Computed properties of CaLuS2 (R-3m)

This crystal was built from CaYS2 (R-3m) by replacing Y by Lu.

How was it computed?
Our DFT code relaxed the cell in r2SCAN, with our DFT code's soft PAW datasets, plane waves to 500 eV, Gaussian smearing of 0.1 eV. A copy was also relaxed with PBEsol (our DFT code).

Computing times, on virtual CPUs of a shared AMD EPYC server
Method | k-points | One run
r2SCAN (our DFT code) | 10×10×10 | 38 s on 1 CPU
PBEsol (our DFT code) | 10×10×10 | 32 s on 1 CPU
SCAN (GPAW) | 10×10×10 | not given
OFR2 (VASP) | 10×10×10 | not given
HSE06 (our DFT code) | 8×8×8 | 96 s on 4 CPUs
One run is the wall time to compute the 4-atom cell from scratch, at fixed geometry with those k-points, plus any analysis of its bands, orbitals and charges, which differs between methods.

The formation energy's elemental references include the S8 molecule. The plasma energy is the unscreened one, from the bands' slopes on the Fermi surface, which was sampled on a fine grid of its own, and not on the k-mesh. It is not the plasmon's energy, which is shifted by transitions between bands. Among metals that have been measured, Drude fits to optical data mostly come within 10% of such values for simple and noble metals. They are up to about 40% lower for transition metals and their compounds, and lower still for strongly correlated ones. The mean over directions is a root mean square. The resistivity is only the part that phonons cause in a perfect, ordered crystal, by the Boltzmann equation with harmonic phonons and no thermal expansion. In tests, half of 74 compounds measured 1.1 to 2 times r2SCAN's value, or 1.2 to 2.1 times PBEsol's, in part from their defects. A quarter measured more, carbides often several times as much, and a few about a third less than was computed. The mean over directions is the inverse of the mean conductivity, and is near a polycrystal's value.

Where are the atoms?
The crystal is trigonal (R-3m). Its primitive cell in extended XYZ format, in Å:
4
Lattice="1.9354 3.3523 0 -1.9354 3.3523 0 0 -2.2349 6.4285" pbc="T T T"
S 0 0 4.74
S 0 4.47 1.688
Ca 0 0 0
Lu 0 2.235 3.214

What does the calculation predict?
Property | r2SCAN | PBEsol
Formation energy (eV/atom) | −2.286 | −2.098
Volume per atom (Å³) | 20.85 | 20.18
Resistivity from phonons at 300 K (mean over directions), in μΩ cm | 19.4 | 17.6
Drude plasma energy (mean over directions), in eV | 4.97 | 5.05

It has no band gap in r2SCAN, and the states at the Fermi level are mainly Lu d. It has none in HSE06 either.

What is known of its stability?
At 0 K, r2SCAN finds no imaginary vibration in a supercell of 256 atoms.